Crystal record: Mg2GeTiO6 (P4/mmm)

Mg2GeTiO6 was built from Mg2ZrTiO6 (P4/mmm; itself made from SrTiO3 by substitution) by replacing Zr by Ge.

PBEsol: plane-wave DFT (VASP), gave the structure
MACE-MPA-0: machine-learned potential, relaxed for itself

Computing times, on virtual CPUs of a shared server
Method | k-points | One run
PBEsol (VASP) | 6×6×3 | 86 s on 1 CPU
MACE-MPA-0 | n/a | under 1 s on 1 CPU
One run is the wall time to compute the 10-atom cell from scratch, at fixed geometry with those k-points, plus any analysis of its bands, orbitals and charges, which differs between methods.

A machine-learned potential finds that this structure, once disturbed, distorts and gains at least 335 meV per atom.

Method | Band gap (eV) | Formation energy (eV/atom) | Volume per atom (Å³) | Harmonic-mean electron mass (m_e)
PBEsol | 1.76 | −2.222 | 10.52 | 0.339
MACE-MPA-0 | n/a | −2.232 | 10.84 | n/a

In PBEsol the gap is indirect; the valence edge is mainly O p; the conduction edge is mainly Mg s.

At 0 K, PBEsol finds a vibration that is very soft or unstable.

The crystal is tetragonal (P4/mmm). Its primitive cell in extended XYZ format, in Å:
10
Lattice="3.7625 0 0 0 3.7625 0 0 0 7.4288" pbc="T T T"
O 0 1.881 0
O 1.881 0 0
O 1.881 1.881 5.625
O 0 1.881 3.714
O 1.881 0 3.714
O 1.881 1.881 1.804
Mg 0 0 5.646
Mg 0 0 1.783
Ti 1.881 1.881 3.714
Ge 1.881 1.881 0

Ti has 6 O at 1.88 to 1.91 Å; Ge has 6 O at 1.80 to 1.88 Å.